Relaxed structures: IrO2

The crystal structure of IrO2 was changed from Pa-3 to anatase, rutile or fluorite. The composition was held, and the atoms and the lattice relaxed within each structure's symmetry.

IrO2 (Pa-3), relaxed in PBE (CP2K):
{"group": "Pa-3", "cell": {"a": 4.912}, "sites": [["Ir", "4a", 0, 0, 0], ["O", "8c", 0.151, 0.651, 0.849]]}

IrO2 (I41/amd), relaxed in r2SCAN (VASP):
{"group": "I4_1/amd", "origin": 2, "cell": {"a": 3.903, "c": 9.655}, "sites": [["Ir", "4a", 0, 0.25, 0.875], ["O", "8e", 0, 0.25, 0.0859]]}

IrO2 (I41/amd), relaxed in PBEsol (VASP):
{"group": "I4_1/amd", "origin": 2, "cell": {"a": 3.886, "c": 9.653}, "sites": [["Ir", "4a", 0, 0.25, 0.875], ["O", "8e", 0, 0.25, 0.0847]]}

IrO2 (Fm-3m), unstable to distortion according to a learned potential, relaxed in PBEsol (VASP):
{"group": "Fm-3m", "cell": {"a": 4.904}, "sites": [["Ir", "4a", 0, 0, 0], ["O", "8c", 0.25, 0.25, 0.25]]}

IrO2 (Fm-3m), unstable to distortion according to a learned potential, relaxed in PBE (CP2K):
{"group": "Fm-3m", "cell": {"a": 4.946}, "sites": [["Ir", "4a", 0, 0, 0], ["O", "8c", 0.25, 0.25, 0.25]]}
